Ti3VAu2 (Cm)

Ti3VAu2 was built from Nb2Au (Fmmm) by replacing 25% of the Nb by V in an ordered pattern, then rearranging the V and Nb atoms into a pattern of space group P1, then replacing Nb by Ti.

We optimised the atoms and lattice with plane-wave PBEsol, keeping the symmetry. For comparison we relaxed it with the hybrid HSE06 and r2SCAN.

Computing times, on virtual CPUs of a shared AMD EPYC server
Method | k-points | One run
PBEsol | 14×7×5 | 88 s on 1 CPU
r2SCAN | 14×7×5 | 1.7 min on 1 CPU
HSE06 | 11×6×4 | 2.1 min on 4 CPUs
One run is the wall time to compute the 6-atom cell from scratch, at fixed geometry with those k-points, plus any analysis of its bands, orbitals and charges, which differs between methods.

The cell's proportions changed by 27% as it relaxed. HSE06 tends to make a metal's bands too wide and its moments too large, so a GGA is often nearer to measurement. The density of states is a broadened average over interpolated bands, and can be 20% or more from the value at the Fermi level itself.

Formation energy (eV/atom): PBEsol gives −0.249, HSE06 gives −0.204, r2SCAN gives −0.243
Volume per atom (Å³): PBEsol gives 15.86, HSE06 gives 16.24, r2SCAN gives 16.27
Density of states at E_F (states/eV per atom): PBEsol gives 0.93, HSE06 gives 0.60, r2SCAN gives 0.92

It has no band gap in PBEsol, and the states at the Fermi level are mainly Ti d and V d. It has none in HSE06 either. The machine-learned potential PET-MAD-S 1.6 has no result, as it relaxes the crystal to another structure.

data_Ti3VAu2
_symmetry_space_group_name_H-M 'Cm'
_symmetry_Int_Tables_number 8
_cell_length_a 12.446
_cell_length_b 2.799
_cell_length_c 5.601
_cell_angle_alpha 90
_cell_angle_beta 102.72
_cell_angle_gamma 90
loop_
_atom_site_label
_atom_site_fract_x
_atom_site_fract_y
_atom_site_fract_z
V1 0.6766 0 0.8365
Ti1 0.6711 0 0.3359
Ti2 0.334 0 0.1642
Ti3 0.3318 0 0.6713
Au1 0.0086 0 0.0007
Au2 0.0039 0 0.5044